Relaxed structures: CrB

Films of CrB with (001) faces were cut to different thicknesses. Each has the bulk's composition, and bare surfaces. The in-plane lattice was held at the bulk's, and all atoms relaxed.

CrB (Cmcm), relaxed in PBE (Quantum ESPRESSO):
{"group": "Cmcm", "cell": {"a": 2.924, "b": 7.835, "c": 2.913}, "sites": [["B", "4c", 0, 0.4355, 0.75], ["Cr", "4c", 0, 0.1453, 0.75]]}

The (001) surface of CrB (Cmcm), 4.4 Å film, relaxed in PBE (Quantum ESPRESSO) (doubtful):
6
Lattice="4.1813 -0.0009 0 -1.0221 2.74 0 0 0 15.9139" pbc="T T F"
B -0.072 1.534 6.513
Cr 2.118 2.351 6.604
Cr 1.084 0.404 7.957
B 3.198 1.193 7.957
Cr 2.118 2.351 9.31
B -0.072 1.534 9.401

The (001) surface of CrB (Cmcm), 5.8 Å film, relaxed in PBE (Quantum ESPRESSO) (doubtful):
8
Lattice="4.1813 -0.0009 0 -1.0221 2.74 0 0 0 17.3709" pbc="T T F"
B -0.069 1.535 6.502
Cr 2.113 2.349 6.619
Cr 1.076 0.402 7.93
B 3.189 1.19 7.953
B -0.03 1.549 9.418
Cr 2.083 2.338 9.441
Cr 1.046 0.39 10.752
B 3.228 1.204 10.869

The (001) surface of CrB (Cmcm), 7.3 Å film, relaxed in PBE (Quantum ESPRESSO) (doubtful):
10
Lattice="4.1813 -0.0009 0 -1.0221 2.74 0 0 0 18.8279" pbc="T T F"
B -0.077 1.532 6.5
Cr 2.12 2.351 6.615
Cr 1.084 0.404 7.929
B 3.194 1.191 7.955
B -0.039 1.546 9.414
Cr 2.088 2.34 9.414
Cr 1.084 0.404 10.899
B 3.194 1.191 10.873
Cr 2.12 2.351 12.213
B -0.077 1.532 12.328

The (001) surface of CrB (Cmcm), 8.7 Å film, relaxed in PBE (Quantum ESPRESSO) (doubtful):
12
Lattice="4.1813 -0.0009 0 -1.0221 2.74 0 0 0 20.2848" pbc="T T F"
B -0.082 1.53 6.5
Cr 2.106 2.346 6.617
Cr 1.076 0.401 7.931
B 3.191 1.19 7.952
B -0.035 1.548 9.418
Cr 2.084 2.338 9.413
Cr 1.076 0.401 10.872
B 3.194 1.191 10.867
B -0.032 1.549 12.333
Cr 2.083 2.338 12.354
Cr 1.053 0.393 13.668
B 3.242 1.209 13.784
